Orthorhombic V3Mo3C4 from first principles

The starting structure is that of Mo3Mn3B4 (Amm2), with Mn replaced by V, and B replaced by C.

Method
VASP relaxed the atoms and the lattice in PBE, with PBE PAW potentials (C, V_pv, Mo_pv), a 520 eV cutoff, Gaussian smearing of 0.1 eV and 9×5×5 k-points along the computed cell's own vectors. The spins are collinear and spin–orbit coupling is left out, so no moment has an orbital part. An atom's moment is the part within a sphere round it, so the atoms' moments needn't add up to the cell's.

Computing times, on virtual CPUs of a shared server
Method | k-points | Work | Runs | Total CPU time
PBE (VASP) | 9×5×5 | 1 cell of 10 atoms, relaxed | 6 | 2.4 h
A total includes any relaxation, mostly from another method's geometry, and further runs for band edges, spin states, other properties or references, whose cells and meshes can differ.

The PBE formation energy is against the pure elements, each relaxed by the same method, and has no fitted corrections. In a test on known compounds, such values lay typically 0.05 eV per atom from measured enthalpies, and over 0.18 in one case of ten. It doesn't show whether the crystal is stable against other compounds.

Structure
The crystal is orthorhombic (Amm2). Its 10-atom cell in JSON:
{"lattice_angstrom": [[2.9809, 0.0, 0.0], [0.0, 4.1325, 4.1521], [0.0, -4.1325, 4.1521]], "species": ["C", "C", "C", "C", "V", "V", "V", "Mo", "Mo", "Mo"], "fractional": [[0.0, 0.1549, 0.1549], [0.0, 0.839, 0.839], [0.0, 0.6553, 0.3509], [0.0, 0.3509, 0.6553], [0.0, 0.5006, 0.9962], [0.0, 0.9962, 0.5006], [0.5, 0.6572, 0.6572], [0.5, 0.3503, 0.3503], [0.5, 0.1548, 0.8406], [0.5, 0.8406, 0.1548]]}

Spin moments in μB, in the same order of atoms:
PBE: 0.00 0.00 0.00 0.00 0.00 0.00 0.00 0.00 0.00 0.00

Results
Property | Method and value
Net spin moment of the 10-atom cell | PBE gives 0.00 μB
Formation energy | PBE gives −0.035 eV/atom
Volume | PBE gives 10.23 Å³ per atom

In PBE the state given has no atom with a moment of 0.1 μB or more, and no gap or one of under 0.1 eV. Its spins started with sizes of 2.5 μB on V. The crystal was first relaxed from a start with parallel spins, and two other patterns of signs were then tried at that geometry. Both ended with much the same moments as the first. An order that wasn't tried may lie lower. The relaxation kept the symmetry of the atoms and their starting spins. Any distortions of under 0.02 Å were then averaged out.